Relaxed structures: Rb2PtI6

Biaxial strain was applied to Rb2PtI6 in the (001) plane. Positive strain is tensile. The atoms and the rest of the lattice relaxed, so that the only stress is the imposed one.

Rb2PtI6 (Fm-3m), -3% biaxial strain in the (001) plane, relaxed in r2SCAN (VASP):
{"group": "I4/mmm", "cell": {"a": 7.803, "c": 11.709}, "sites": [["I", "4e", 0, 0, 0.2301], ["I", "8h", 0.2434, 0.2434, 0], ["Pt", "2a", 0, 0, 0], ["Rb", "4d", 0, 0.5, 0.25]]}

Rb2PtI6 (Fm-3m), -3% biaxial strain in the (001) plane, relaxed in PBEsol (VASP):
{"group": "I4/mmm", "cell": {"a": 7.644, "c": 11.491}, "sites": [["I", "4e", 0, 0, 0.2326], ["I", "8h", 0.2468, 0.2468, 0], ["Pt", "2a", 0, 0, 0], ["Rb", "4d", 0, 0.5, 0.25]]}

Rb2PtI6 (Fm-3m), -1.5% biaxial strain in the (001) plane, relaxed in r2SCAN (VASP):
{"group": "I4/mmm", "cell": {"a": 7.923, "c": 11.552}, "sites": [["I", "4e", 0, 0, 0.2332], ["I", "8h", 0.2401, 0.2401, 0], ["Pt", "2a", 0, 0, 0], ["Rb", "4d", 0, 0.5, 0.25]]}

Rb2PtI6 (Fm-3m), -1.5% biaxial strain in the (001) plane, relaxed in PBEsol (VASP):
{"group": "I4/mmm", "cell": {"a": 7.762, "c": 11.327}, "sites": [["I", "4e", 0, 0, 0.2358], ["I", "8h", 0.243, 0.243, 0], ["Pt", "2a", 0, 0, 0], ["Rb", "4d", 0, 0.5, 0.25]]}

Rb2PtI6 (Fm-3m), +1.5% biaxial strain in the (001) plane, relaxed in r2SCAN (VASP):
{"group": "I4/mmm", "cell": {"a": 8.165, "c": 11.176}, "sites": [["I", "4e", 0, 0, 0.2411], ["I", "8h", 0.2335, 0.2335, 0], ["Pt", "2a", 0, 0, 0], ["Rb", "4d", 0, 0.5, 0.25]]}

Rb2PtI6 (Fm-3m), +1.5% biaxial strain in the (001) plane, relaxed in PBEsol (VASP):
{"group": "I4/mmm", "cell": {"a": 7.998, "c": 10.934}, "sites": [["I", "4e", 0, 0, 0.2442], ["I", "8h", 0.2362, 0.2362, 0], ["Pt", "2a", 0, 0, 0], ["Rb", "4d", 0, 0.5, 0.25]]}

Rb2PtI6 (Fm-3m), +3% biaxial strain in the (001) plane, relaxed in r2SCAN (VASP):
{"group": "I4/mmm", "cell": {"a": 8.285, "c": 10.95}, "sites": [["I", "4e", 0, 0, 0.2461], ["I", "8h", 0.2302, 0.2302, 0], ["Pt", "2a", 0, 0, 0], ["Rb", "4d", 0, 0.5, 0.25]]}

Rb2PtI6 (Fm-3m), +3% biaxial strain in the (001) plane, relaxed in PBEsol (VASP):
{"group": "I4/mmm", "cell": {"a": 8.116, "c": 10.688}, "sites": [["I", "4e", 0, 0, 0.2499], ["I", "8h", 0.2329, 0.2329, 0], ["Pt", "2a", 0, 0, 0], ["Rb", "4d", 0, 0.5, 0.25]]}

Rb2PtI6 (Fm-3m), +3% biaxial strain in the (001) plane, other dimensions held, relaxed in r2SCAN (VASP):
{"group": "I4/mmm", "cell": {"a": 8.285, "c": 11.376}, "sites": [["I", "4e", 0, 0, 0.2373], ["I", "8h", 0.2305, 0.2305, 0], ["Pt", "2a", 0, 0, 0], ["Rb", "4d", 0, 0.5, 0.25]]}

Rb2PtI6 (Fm-3m), +3% biaxial strain in the (001) plane, other dimensions held, relaxed in PBEsol (VASP):
{"group": "I4/mmm", "cell": {"a": 8.116, "c": 11.144}, "sites": [["I", "4e", 0, 0, 0.24], ["I", "8h", 0.2331, 0.2331, 0], ["Pt", "2a", 0, 0, 0], ["Rb", "4d", 0, 0.5, 0.25]]}
